Crystal record: PbCd5SeS4Te (Cm)

This crystal was built from MgCd5Se5Te (Cm; itself made from CdSe by substitution) by replacing Mg by Pb, then replacing 80% of the Se by S in an ordered pattern.

The geometry is from PBEsol (VASP, 450 eV cutoff) under symmetry constraints. Single-point runs followed with the hybrid HSE06@PBE (GPAW). Values from the machine-learned potential PET-OMat-S+D3(BJ) follow a separate relaxation.

Computing times, on virtual CPUs of a shared server
Method | k-points | One run
PBEsol (VASP) | 6×6×2 | not given
HSE06@PBE (GPAW) | 3×3×1 | 2.4 min on 4 CPUs
PET-OMat-S+D3(BJ) | n/a | under 1 s on 1 CPU
One run is the wall time to compute the 12-atom cell from scratch, at fixed geometry with those k-points, plus any analysis of its bands, orbitals and charges, which differs between methods.

Spin-orbit coupling is left out of the properties listed below, though the crystal holds Pb and Te. The formation energy's elemental references include the S8 molecule.

The crystal is monoclinic, Cm (No. 8), with a = 14.514 Å, b = 4.299 Å, c = 12.231 Å, β = 119.5°. Its sites are Pb 2a (0.3088, 0, 0.6325); S 2a (0.4787, 0, 0.8668), 2a (0.8557, 0, 0.5289), 2a (0.5230, 0, 0.3891), 2a (0.8361, 0, 0.0511); Se 2a (0.1627, 0, 0.7428); Cd 2a (0.9697, 0, 0.9755), 2a (0.0179, 0, 0.5035), 2a (0.6728, 0, 0.3367), 2a (0.3562, 0, 0.1742), 2a (0.6490, 0, 0.8561); Te 2a (0.1693, 0, 0.1928).

Band gap (eV): PBEsol gives 1.20, HSE06@PBE gives 1.97
Formation energy (eV/atom): PBEsol gives −0.487, PET-OMat-S+D3(BJ) gives −0.533
Volume per atom (Å³): PBEsol gives 27.68, PET-OMat-S+D3(BJ) gives 28.04
Harmonic-mean electron mass (m_e): PBEsol gives 0.337

In PBEsol the gap is direct; the valence edge is mainly Te p. Local-orbital PBE in the program CP2K disagrees on the volume per atom, giving 30.04 Å³.

At 0 K, PET-OMat-S+D3(BJ) finds it unstable against strain. Its PBEsol energy of mixing from PbCd5Se5Te and PbCd5S5Te in the Cm structure is +3 meV/atom.